Relaxed structures: Mg5Pd6Sn

Films of Mg5Pd6Sn with (001) faces were cut to different thicknesses. Each has the bulk's composition, and bare surfaces. Indices refer to the conventional cell of the ordered crystal (P2/m). On the cubic axes of the simpler crystal in which Mg and Sn aren't told apart, (001) is of the type {110}. The in-plane lattice was held at the bulk's, and all atoms relaxed.

Mg5Pd6Sn (P2/m), relaxed in PBEsol:
{"group": "P2/m", "cell": {"a": 4.414, "b": 6.519, "c": 6.937, "beta": 107.56}, "sites": [["Mg", "1a", 0, 0, 0], ["Mg", "2m", 0.333, 0, 0.6658], ["Mg", "2n", 0.3313, 0.5, 0.6627], ["Pd", "2j", 0.5, 0.2484, 0], ["Pd", "4o", 0.1667, 0.2496, 0.3331], ["Sn", "1b", 0, 0.5, 0]]}

Mg5Pd6Sn (P2/m), relaxed in r2SCAN+rVV10:
{"group": "P2/m", "cell": {"a": 4.423, "b": 6.496, "c": 6.958, "beta": 107.64}, "sites": [["Mg", "1a", 0, 0, 0], ["Mg", "2m", 0.333, 0, 0.6658], ["Mg", "2n", 0.3315, 0.5, 0.6633], ["Pd", "2j", 0.5, 0.2472, 0], ["Pd", "4o", 0.1671, 0.2494, 0.3338], ["Sn", "1b", 0, 0.5, 0]]}

The (001) surface of Mg5Pd6Sn (P2/m), 6.6 Å film, relaxed in r2SCAN:
12
Lattice="4.4456 0 0 0 6.5093 0 0 0 17.4677" pbc="T T F"
Mg 4.317 0 6.384
Mg 4.317 3.255 6.401
Pd 2.095 1.588 6.666
Pd 2.095 4.921 6.666
Mg 2.095 0 8.734
Pd 4.317 1.592 8.734
Sn 2.095 3.255 8.734
Pd 4.317 4.917 8.734
Pd 2.095 1.588 10.802
Pd 2.095 4.921 10.802
Mg 4.317 0 11.084
Mg 4.317 3.255 11.067

The (001) surface of Mg5Pd6Sn (P2/m), 6.6 Å film, relaxed in PBEsol:
12
Lattice="4.4143 0 0 0 6.5185 0 0 0 17.4677" pbc="T T F"
Mg 4.287 0 6.393
Mg 4.287 3.259 6.394
Pd 2.08 1.593 6.682
Pd 2.08 4.926 6.682
Mg 2.08 0 8.734
Pd 4.287 1.604 8.734
Sn 2.08 3.259 8.734
Pd 4.287 4.915 8.734
Pd 2.08 1.593 10.785
Pd 2.08 4.926 10.785
Mg 4.287 0 11.075
Mg 4.287 3.259 11.073

The (001) surface of Mg5Pd6Sn (P2/m), 6.6 Å film, relaxed in r2SCAN+rVV10:
12
Lattice="4.4239 0 0 0 6.4934 0 0 0 17.4677" pbc="T T F"
Mg 4.296 0 6.375
Mg 4.296 3.247 6.389
Pd 2.084 1.585 6.673
Pd 2.084 4.909 6.673
Mg 2.084 0 8.734
Pd 4.296 1.588 8.734
Sn 2.084 3.247 8.734
Pd 4.296 4.906 8.734
Pd 2.084 1.585 10.795
Pd 2.084 4.909 10.795
Mg 4.296 0 11.092
Mg 4.296 3.247 11.078

The (001) surface of Mg5Pd6Sn (P2/m), 13.2 Å film, relaxed in r2SCAN:
24
Lattice="4.4456 0 0 0 6.5093 0 0 0 24.0891" pbc="T T F"
Mg 4.259 0 6.401
Mg 4.259 3.255 6.397
Pd 2.036 1.585 6.674
Pd 2.036 4.925 6.674
Pd 4.257 1.601 8.731
Sn 2.034 3.255 8.736
Pd 4.257 4.908 8.731
Mg 2.034 0 8.769
Mg 4.255 0 10.948
Mg 4.255 3.255 10.948
Pd 2.032 1.633 10.952
Pd 2.032 4.877 10.952
Mg 2.029 0 13.141
Pd 4.252 1.633 13.137
Mg 2.029 3.255 13.141
Pd 4.252 4.877 13.137
Mg 4.25 0 15.32
Pd 2.027 1.601 15.358
Sn 4.25 3.255 15.353
Pd 2.027 4.908 15.358
Pd 4.248 1.585 17.415
Pd 4.248 4.925 17.415
Mg 2.025 0 17.688
Mg 2.025 3.255 17.692

The (001) surface of Mg5Pd6Sn (P2/m), 13.2 Å film, relaxed in PBEsol:
24
Lattice="4.4143 0 0 0 6.5185 0 0 0 24.0891" pbc="T T F"
Mg 4.242 0 6.427
Mg 4.242 3.259 6.414
Pd 2.035 1.588 6.716
Pd 2.035 4.931 6.716
Mg 2.029 0 8.796
Pd 4.237 1.609 8.75
Sn 2.029 3.259 8.761
Pd 4.237 4.909 8.75
Mg 4.228 0 10.954
Pd 2.021 1.635 10.957
Mg 4.228 3.259 10.957
Pd 2.021 4.883 10.957
Mg 2.011 0 13.135
Pd 4.219 1.635 13.132
Mg 2.011 3.259 13.132
Pd 4.219 4.883 13.132
Mg 4.211 0 15.293
Pd 2.003 1.609 15.339
Sn 4.211 3.259 15.328
Pd 2.003 4.909 15.339
Pd 4.205 1.588 17.373
Pd 4.205 4.931 17.373
Mg 1.997 0 17.663
Mg 1.997 3.259 17.676

The (001) surface of Mg5Pd6Sn (P2/m), 13.2 Å film, relaxed in r2SCAN+rVV10:
24
Lattice="4.4239 0 0 0 6.4934 0 0 0 24.0891" pbc="T T F"
Mg 4.237 0 6.403
Mg 4.237 3.247 6.399
Pd 2.025 1.581 6.697
Pd 2.025 4.912 6.697
Pd 4.235 1.596 8.744
Pd 4.235 4.897 8.744
Mg 2.023 0 8.784
Sn 2.023 3.247 8.751
Mg 4.234 0 10.951
Pd 2.022 1.627 10.958
Mg 4.234 3.247 10.951
Pd 2.022 4.866 10.958
Mg 2.02 0 13.138
Pd 4.232 1.627 13.131
Mg 2.02 3.247 13.138
Pd 4.232 4.866 13.131
Mg 4.23 0 15.305
Pd 2.018 1.596 15.345
Sn 4.23 3.247 15.338
Pd 2.018 4.897 15.345
Pd 4.229 1.581 17.392
Pd 4.229 4.912 17.392
Mg 2.017 0 17.686
Mg 2.017 3.247 17.691

The (001) surface of Mg5Pd6Sn (P2/m), 19.9 Å film, relaxed in r2SCAN:
36
Lattice="4.4456 0 0 0 6.5093 0 0 0 30.7105" pbc="T T F"
Mg 4.3 0 6.369
Mg 4.301 3.255 6.359
Pd 2.079 1.587 6.644
Pd 2.079 4.922 6.644
Mg 2.076 0 8.739
Pd 4.302 1.608 8.695
Sn 2.078 3.255 8.716
Pd 4.302 4.901 8.695
Mg 4.287 0 10.926
Pd 2.069 1.624 10.923
Mg 4.286 3.255 10.935
Pd 2.069 4.886 10.923
Mg 2.026 0 13.131
Pd 4.254 1.632 13.129
Mg 2.027 3.255 13.116
Pd 4.254 4.877 13.129
Mg 4.189 0 15.355
Pd 1.966 1.607 15.355
Sn 4.189 3.255 15.355
Pd 1.966 4.902 15.355
Mg 1.907 0 17.58
Pd 4.124 1.632 17.581
Mg 1.906 3.255 17.594
Pd 4.124 4.877 17.581
Mg 4.092 0 19.784
Pd 1.864 1.624 19.788
Mg 4.093 3.255 19.776
Pd 1.864 4.886 19.788
Mg 1.857 0 21.972
Pd 4.077 1.608 22.016
Sn 1.855 3.255 21.995
Pd 4.077 4.901 22.016
Pd 1.854 1.587 24.067
Pd 1.854 4.922 24.067
Mg 4.078 0 24.342
Mg 4.078 3.255 24.352

The (001) surface of Mg5Pd6Sn (P2/m), 19.9 Å film, relaxed in PBEsol:
36
Lattice="4.4143 0 0 0 6.5185 0 0 0 30.7105" pbc="T T F"
Mg 4.271 0 6.42
Mg 4.271 3.259 6.401
Pd 2.065 1.59 6.712
Pd 2.065 4.928 6.712
Pd 4.271 1.617 8.74
Pd 4.271 4.902 8.74
Mg 2.061 0 8.792
Sn 2.063 3.259 8.767
Mg 4.256 0 10.957
Pd 2.054 1.626 10.956
Mg 4.255 3.259 10.969
Pd 2.054 4.892 10.956
Mg 2.011 0 13.148
Pd 4.223 1.634 13.149
Mg 2.011 3.259 13.131
Pd 4.223 4.884 13.149
Mg 4.16 0 15.355
Pd 1.953 1.615 15.355
Sn 4.16 3.259 15.355
Pd 1.953 4.904 15.355
Mg 1.895 0 17.562
Pd 4.096 1.634 17.561
Mg 1.894 3.259 17.579
Pd 4.096 4.884 17.561
Mg 4.065 3.259 19.741
Mg 4.063 0 19.754
Pd 1.852 1.626 19.755
Pd 1.852 4.892 19.755
Mg 1.844 0 21.919
Sn 1.842 3.259 21.944
Pd 4.048 1.617 21.971
Pd 4.048 4.902 21.971
Pd 1.841 1.59 23.999
Pd 1.841 4.928 23.999
Mg 4.049 0 24.291
Mg 4.049 3.259 24.31

The (001) surface of Mg5Pd6Sn (P2/m), 19.9 Å film, relaxed in r2SCAN+rVV10:
36
Lattice="4.4239 0 0 0 6.4934 0 0 0 30.7105" pbc="T T F"
Mg 4.284 0 6.387
Mg 4.284 3.247 6.377
Pd 2.073 1.584 6.682
Pd 2.073 4.91 6.682
Pd 4.285 1.602 8.725
Sn 2.071 3.247 8.747
Pd 4.285 4.891 8.725
Mg 2.07 0 8.769
Mg 4.269 0 10.946
Pd 2.062 1.619 10.945
Pd 2.062 4.875 10.945
Mg 4.268 3.247 10.954
Mg 2.018 0 13.142
Pd 4.236 1.627 13.139
Mg 2.018 3.247 13.127
Pd 4.236 4.867 13.139
Mg 4.169 0 15.355
Pd 1.957 1.602 15.355
Sn 4.169 3.247 15.355
Pd 1.957 4.891 15.355
Mg 1.896 0 17.568
Pd 4.102 1.627 17.571
Mg 1.895 3.247 17.583
Pd 4.102 4.867 17.571
Mg 4.069 0 19.765
Pd 1.852 1.619 19.765
Mg 4.07 3.247 19.756
Pd 1.852 4.875 19.765
Mg 1.844 0 21.942
Pd 4.053 1.602 21.986
Sn 1.842 3.247 21.963
Pd 4.053 4.891 21.986
Pd 1.841 1.584 24.028
Pd 1.841 4.91 24.028
Mg 4.054 0 24.323
Mg 4.053 3.247 24.334
